Magnetic moments of BaFe2As4 (Fddd)

The starting structure is that of BaCu2P4 (Fddd), with Cu replaced by Fe, and P replaced by As.

VASP relaxed the atoms and the lattice in PBE, with PBE PAW potentials (Fe_pv, As, Ba_sv_GW), a 520 eV cutoff, Gaussian smearing of 0.1 eV and 5×5×5 k-points along the computed cell's own vectors. The spins are collinear and spin–orbit coupling is left out, so no moment has an orbital part. An atom's moment is the part within a sphere round it, so the atoms' moments needn't add up to the cell's. In a test, such moments on V to Ni lay typically 0.2 to 0.4 μB from measured ordered moments. In a test, a search of spin orders like the one below ended with antiparallel spins for three in four known antiferromagnets, and with parallel ones for seven in eight ferromagnets.

Computing times, on virtual CPUs of a shared server
Method | k-points | Work | Runs | Total CPU time
PBE (VASP) | 5×5×5 | 1 cell of 14 atoms, relaxed | 10 | 9.5 h
A total includes any relaxation, mostly from another method's geometry, and further runs for band edges, spin states, other properties or references, whose cells and meshes can differ.

The PBE formation energy is against the pure elements, each relaxed by the same method, and has no fitted corrections. In a test on known compounds, such values lay typically 0.05 eV per atom from measured enthalpies, and over 0.18 in one case of ten. It doesn't show whether the crystal is stable against other compounds.

Property | Method and value
Net spin moment of the 14-atom cell | PBE gives 0.00 μB
Formation energy | PBE gives −0.389 eV/atom
Volume | PBE gives 21.58 Å³ per atom

In PBE the state given has antiparallel spins that cancel, and no gap or one of under 0.1 eV. Its spins started with sizes of 3 μB on Fe. The crystal was first relaxed from a start with parallel spins, and two other patterns of signs were then tried at that geometry. The lower lay 2 meV per atom of Fe below the first state, so it was relaxed in its turn and is the one given. The first had no atom with a moment of 0.1 μB or more, with a net moment of 0.00 μB for this cell. So small a difference leaves the true order open. The relaxation kept the symmetry of the atoms and their starting spins. Any distortions of under 0.02 Å were then averaged out.

The crystal is orthorhombic (Fddd). Its 14-atom cell in POSCAR format:
BaFe2As4
1.0
5.7897 0 0
-2.8949 -4.9317 0
-2.8949 0 -10.5787
Fe As Ba
4 8 2
Direct
0.6261 0.5 0.2522
0.1239 0 0.2478
0.8739 0.5 0.7478
0.8761 0 0.7522
0.171 0.3716 0.8759
0.705 0.6284 0.8759
0.8266 0.8716 0.3759
0.9234 0.6284 0.1241
0.5493 0.1284 0.3759
0.045 0.8716 0.6241
0.2007 0.3716 0.1241
0.579 0.1284 0.6241
0.5 0 0
0.25 0.5 0.5

Spin moments in μB, in the same order of atoms:
PBE: 0.92 −0.92 −0.92 0.92 0.00 0.00 0.00 0.00 0.00 0.00 0.00 0.00 0.00 0.00